Computed properties of Ta8GaP3 (P422)

Ta8GaP3 was modelled from Ta2B (I4/mcm) by replacing 75% of the B by P in an ordered pattern, then replacing B by Ga.

How was it computed?
Structure relaxed by r2SCAN in the program VASP. Also run on that structure: the hybrid HSE06 (VASP) and LDA (GPAW). Relaxed separately: the machine-learned potential SevenNet-l3i5.

Computing times, on virtual CPUs of a shared Intel Xeon server
Method | k-points | One run
r2SCAN (VASP) | 7×6×6 | not given
LDA (GPAW) | 7×6×6 | 5.7 min on 2 CPUs
SCAN (GPAW) | 7×6×6 | 4.5 min on 6 CPUs
HSE06 (VASP) | 6×6×6 | not given
SevenNet-l3i5 | n/a | under 1 s on 1 CPU
One run is the wall time to compute the 12-atom cell from scratch, at fixed geometry with those k-points, plus any analysis of its bands, orbitals and charges, which differs between methods. HSE06 (VASP) takes its exact exchange from every second k-point along each axis.

The formation energy's elemental references include orthorhombic P. HSE06 tends to make a metal's bands too wide and its moments too large, so a GGA is often nearer to measurement. The density of states is a broadened average over interpolated bands, and can be 20% or more from the value at the Fermi level itself.

Where are the atoms?
The crystal is tetragonal (P422). Its primitive cell in POSCAR format:
Ta8GaP3
1.0
0 0 -5.1658
0 6.0541 0
6.0541 0 0
P Ga Ta
3 1 8
Direct
0.75 0 0
0.25 0.5 0.5
0.25 0 0
0.75 0.5 0.5
0.0032 0.6706 0.1592
0.4968 0.1592 0.6706
0.4968 0.8408 0.3294
0.0032 0.3294 0.8408
0.0032 0.1592 0.3294
0.4968 0.6706 0.8408
0.4968 0.3294 0.1592
0.0032 0.8408 0.6706

What does the calculation predict?
Property | Method and value
Formation energy (eV/atom) | r2SCAN gives −0.584, SevenNet-l3i5 gives −0.586
Volume per atom (Å³) | r2SCAN gives 15.78, SevenNet-l3i5 gives 16.04
Bulk modulus (GPa) | SevenNet-l3i5 gives 205
Density of states within 0.4 eV of E_F (states/eV per atom) | r2SCAN gives 0.52, HSE06 gives 0.40, LDA gives 0.58

It has no band gap in r2SCAN, and the states at the Fermi level are mainly Ta d. It has none in HSE06 either.

What is known of its stability?
At 0 K, SevenNet-l3i5 finds no imaginary vibration in a supercell of 24 atoms.